Relaxed structures: Au2SiS3

In Au2SiS3, every S atom was replaced by Se or Te. Each began in the structure of Au2SiS3, and the atoms and the lattice relaxed within its symmetry.

Au2SiS3 (Cmc21), relaxed in HSE06+D3 (VASP):
{"group": "Cmc2_1", "cell": {"a": 12.169, "b": 7.717, "c": 5.963}, "sites": [["Au", "8b", 0.1335, 0.0074, 0.5025], ["S", "4a", 0, 0.3866, 0.8115], ["S", "8b", 0.1503, 0.2288, 0.2425], ["Si", "4a", 0, 0.3605, 0.1734]]}

Au2SiS3 (Cmc21), relaxed in rVV10 (our DFT code):
{"group": "Cmc2_1", "cell": {"a": 11.753, "b": 7.879, "c": 6.015}, "sites": [["Au", "8b", 0.1356, 0.0077, 0.5051], ["S", "4a", 0, 0.3838, 0.8051], ["S", "8b", 0.1572, 0.2311, 0.2444], ["Si", "4a", 0, 0.3631, 0.1708]]}

Au2SiS3 (Cmc21), relaxed in r2SCAN+D3(BJ) (our DFT code):
{"group": "Cmc2_1", "cell": {"a": 11.683, "b": 7.782, "c": 5.901}, "sites": [["Au", "8b", 0.1341, 0.0065, 0.5051], ["S", "4a", 0, 0.384, 0.8028], ["S", "8b", 0.1555, 0.23, 0.246], ["Si", "4a", 0, 0.3621, 0.1697]]}

Au2SiS3 (Cmc21), relaxed in SCAN+rVV10 (VASP):
{"group": "Cmc2_1", "cell": {"a": 11.822, "b": 7.779, "c": 5.857}, "sites": [["Au", "8b", 0.1329, 0.0067, 0.5061], ["S", "4a", 0, 0.3853, 0.8008], ["S", "8b", 0.1538, 0.2271, 0.2461], ["Si", "4a", 0, 0.3602, 0.1696]]}

Au2SiSe3 (Cmc21), relaxed in HSE06+D3 (VASP):
{"group": "Cmc2_1", "cell": {"a": 12.54, "b": 8.155, "c": 6.158}, "sites": [["Au", "8b", 0.1315, 0.0055, 0.5061], ["Se", "4a", 0, 0.3781, 0.796], ["Se", "8b", 0.1559, 0.229, 0.248], ["Si", "4a", 0, 0.3604, 0.1707]]}

Au2SiSe3 (Cmc21), relaxed in rVV10 (our DFT code) (doubtful: it relaxed to a cell whose proportions differ from the given one's by over 8%):
{"group": "Cmc2_1", "cell": {"a": 11.878, "b": 8.303, "c": 6.3}, "sites": [["Au", "8b", 0.1336, 0.0064, 0.509], ["Se", "4a", 0, 0.3728, 0.7909], ["Se", "8b", 0.1662, 0.2295, 0.2496], ["Si", "4a", 0, 0.3644, 0.1667]]}

Au2SiSe3 (Cmc21), relaxed in r2SCAN+D3(BJ) (our DFT code):
{"group": "Cmc2_1", "cell": {"a": 11.978, "b": 8.187, "c": 6.129}, "sites": [["Au", "8b", 0.131, 0.0048, 0.5084], ["Se", "4a", 0, 0.3749, 0.789], ["Se", "8b", 0.1618, 0.2292, 0.2512], ["Si", "4a", 0, 0.3627, 0.1666]]}

Au2SiSe3 (Cmc21), relaxed in SCAN+rVV10 (VASP):
{"group": "Cmc2_1", "cell": {"a": 12.082, "b": 8.213, "c": 6.09}, "sites": [["Au", "8b", 0.1299, 0.0034, 0.5058], ["Se", "4a", 0, 0.3771, 0.7908], ["Se", "8b", 0.1607, 0.225, 0.2509], ["Si", "4a", 0, 0.3606, 0.1705]]}

Au2SiTe3 (Cmc21), relaxed in rVV10 (our DFT code):
{"group": "Cmc2_1", "cell": {"a": 12.155, "b": 8.559, "c": 7.109}, "sites": [["Au", "8b", 0.1334, 0.0136, 0.5142], ["Si", "4a", 0, 0.3686, 0.1601], ["Te", "4a", 0, 0.3518, 0.791], ["Te", "8b", 0.1767, 0.2214, 0.2477]]}

Au2SiTe3 (Cmc21), relaxed in SCAN+rVV10 (VASP):
{"group": "Cmc2_1", "cell": {"a": 12.244, "b": 8.457, "c": 6.945}, "sites": [["Au", "8b", 0.1314, 0.0112, 0.5104], ["Si", "4a", 0, 0.3644, 0.1655], ["Te", "4a", 0, 0.3568, 0.7945], ["Te", "8b", 0.1723, 0.2143, 0.2471]]}

Au2SiSe3 (Cmc21), held on the lattice of Au2SiS3, relaxed in HSE06+D3 (VASP):
{"group": "Cmc2_1", "cell": {"a": 12.169, "b": 7.717, "c": 5.963}, "sites": [["Au", "8b", 0.1375, 0.0077, 0.5181], ["Se", "4a", 0, 0.3555, 0.7723], ["Se", "8b", 0.1615, 0.2461, 0.2558], ["Si", "4a", 0, 0.3673, 0.1549]]}

Au2SiSe3 (Cmc21), held on the lattice of Au2SiS3, relaxed in rVV10 (our DFT code):
{"group": "Cmc2_1", "cell": {"a": 11.753, "b": 7.879, "c": 6.015}, "sites": [["Au", "8b", 0.1352, 0.0061, 0.5201], ["Se", "4a", 0, 0.3505, 0.7647], ["Se", "8b", 0.1681, 0.2488, 0.2601], ["Si", "4a", 0, 0.3721, 0.1496]]}

Au2SiSe3 (Cmc21), held on the lattice of Au2SiS3, relaxed in r2SCAN+D3(BJ) (our DFT code):
{"group": "Cmc2_1", "cell": {"a": 11.683, "b": 7.782, "c": 5.901}, "sites": [["Au", "8b", 0.134, 0.0053, 0.5187], ["Se", "4a", 0, 0.3541, 0.7657], ["Se", "8b", 0.1661, 0.2462, 0.2602], ["Si", "4a", 0, 0.3696, 0.1513]]}

Au2SiSe3 (Cmc21), held on the lattice of Au2SiS3, relaxed in SCAN+rVV10 (VASP):
{"group": "Cmc2_1", "cell": {"a": 11.825, "b": 7.778, "c": 5.857}, "sites": [["Au", "8b", 0.1336, 0.0038, 0.517], ["Se", "4a", 0, 0.3557, 0.7655], ["Se", "8b", 0.1649, 0.2428, 0.2607], ["Si", "4a", 0, 0.3671, 0.1538]]}
